Crystal record: Y2NiSi (Amm2)

Y2NiSi was modelled from Y2IrSi (Amm2) by replacing Ir by Ni.

How was it computed?
The geometry is from r2SCAN (500 eV cutoff) under symmetry constraints. Values from the hybrid HSE06, PBEsol and the machine-learned potential MACE-MPA-0 follow a separate relaxation.

Computing times, on virtual CPUs of a shared AMD EPYC server
Method | k-points | One run
r2SCAN | 10×10×10 | 2.2 min on 1 CPU
PBEsol | 10×10×10 | 72 s on 1 CPU
r2SCAN (second run) | 10×10×10 | 49 s on 1 CPU
HSE06 | 8×8×8 | 2.3 min on 4 CPUs
MACE-MPA-0 | n/a | under 1 s on 1 CPU
One run is the wall time to compute the 4-atom cell from scratch, at fixed geometry with those k-points, plus any analysis of its bands, orbitals and charges, which differs between methods.

The properties listed below are for a state with no moment on Ni. The Fermi velocity is from interpolated bands, which at times puts it 10 to 20% too low. HSE06 tends to make a metal's bands too wide and its moments too large, so a GGA is often nearer to measurement. The density of states is a broadened average over interpolated bands, and can be 20% or more from the value at the Fermi level itself.

Where are the atoms?
The crystal is orthorhombic, Amm2 (No. 38), with a = 4.047 Å, b = 3.985 Å, c = 10.608 Å. Its sites are Si 2b (1/2, 0, 0.5782); Y 2a (0, 0, 0.0061), 2b (1/2, 0, 0.2842); Ni 2a (0, 0, 0.7088).

What does the calculation predict?
Formation energy (eV/atom): r2SCAN gives −0.674, HSE06 gives −0.704, PBEsol gives −0.670, MACE-MPA-0 gives −0.652
Volume per atom (Å³): r2SCAN gives 21.39, HSE06 gives 21.37, PBEsol gives 20.63, MACE-MPA-0 gives 21.42
Bulk modulus (GPa): HSE06 gives 79, PBEsol gives 82, MACE-MPA-0 gives 72
Density of states at E_F (states/eV per atom): r2SCAN gives 0.78, HSE06 gives 0.43, PBEsol gives 0.85
Shear modulus (GPa): HSE06 gives 41, PBEsol gives 36, MACE-MPA-0 gives 31
Debye temperature from elasticity (K): HSE06 gives 338, PBEsol gives 316, MACE-MPA-0 gives 296
Highest phonon at Γ (cm⁻¹): r2SCAN gives 297, HSE06 gives 298, PBEsol gives 305, MACE-MPA-0 gives 267
Mean Fermi velocity (10⁵ m/s): r2SCAN gives 2.4, HSE06 gives 3.3, PBEsol gives 2.3

It has no band gap in r2SCAN. It has none in HSE06 either.

What is known of its stability?
At 0 K, r2SCAN finds no imaginary vibration at the zone centre.